Relaxed structures: Al

In pure Al, one Al atom in 27 was replaced by Si or Ga. All runs used one cell of 27 atoms, in which the atoms and the lattice relaxed.

Si substituting for Al in Al (Fm-3m), 1 in 27, relaxed in PBE (GPAW):
{"group": "Fm-3m", "cell": {"a": 12.105}, "sites": [["Al", "24e", 0, 0, 0.3331], ["Al", "32f", 0.1669, 0.1669, 0.3331], ["Al", "48h", 0, 0.1662, 0.1662], ["Si", "4a", 0, 0, 0]]}

Ga substituting for Al in Al (Fm-3m), 1 in 27, relaxed in PBE (GPAW):
{"group": "Fm-3m", "cell": {"a": 12.142}, "sites": [["Al", "24e", 0, 0, 0.3331], ["Al", "32f", 0.1666, 0.1666, 0.3334], ["Al", "48h", 0, 0.1674, 0.1674], ["Ga", "4a", 0, 0, 0]]}
